In2BAlSb4 (P-4m2)

In2BAlSb4 was modelled from In2GaAlAs4 (P-4m2; itself made from AlAs by substitution) by replacing As by Sb, then replacing Ga by B.

We optimised the atoms and lattice with plane-wave PBE in VASP, keeping the symmetry. For comparison we relaxed it with the machine-learned potential MACE-MPA-0.

Computing times, on virtual CPUs of a shared server
Method | k-points | One run
PBE (VASP) | 8×8×3 | 2.8 min on 1 CPU
revTPSS (VASP) | 8×8×3 | 5.5 min on 1 CPU
MACE-MPA-0 | n/a | under 1 s on 1 CPU
One run is the wall time to compute the 8-atom cell from scratch, at fixed geometry with those k-points, plus any analysis of its bands, orbitals and charges, which differs between methods.

The crystal is tetragonal (P-4m2). Its primitive cell in JSON:
{"lattice_angstrom": [[4.3326, 0.0, 0.0], [0.0, 4.3326, 0.0], [0.0, 0.0, 12.7226]], "species": ["Al", "B", "Sb", "Sb", "Sb", "Sb", "In", "In"], "fractional": [[0.0, 0.0, 0.0], [0.0, 0.0, 0.5], [0.0, 0.5, 0.1234], [0.5, 0.0, 0.4062], [0.0, 0.5, 0.5938], [0.5, 0.0, 0.8766], [0.5, 0.5, 0.2643], [0.5, 0.5, 0.7357]]}

Al has 4 Sb at 2.67 Å; In has 4 Sb at 2.81 to 2.82 Å; B has 4 Sb at 2.47 Å.

Property | PBE | MACE-MPA-0
Formation energy (eV/atom) | 0.162 | 0.121
Volume per atom (Å³) | 29.85 | 29.69
Bulk modulus (GPa) | n/a | 50

It has no band gap in PBE.

At 0 K, MACE-MPA-0 finds no imaginary vibration in a supercell of 32 atoms. In PBE it is unstable against its elements.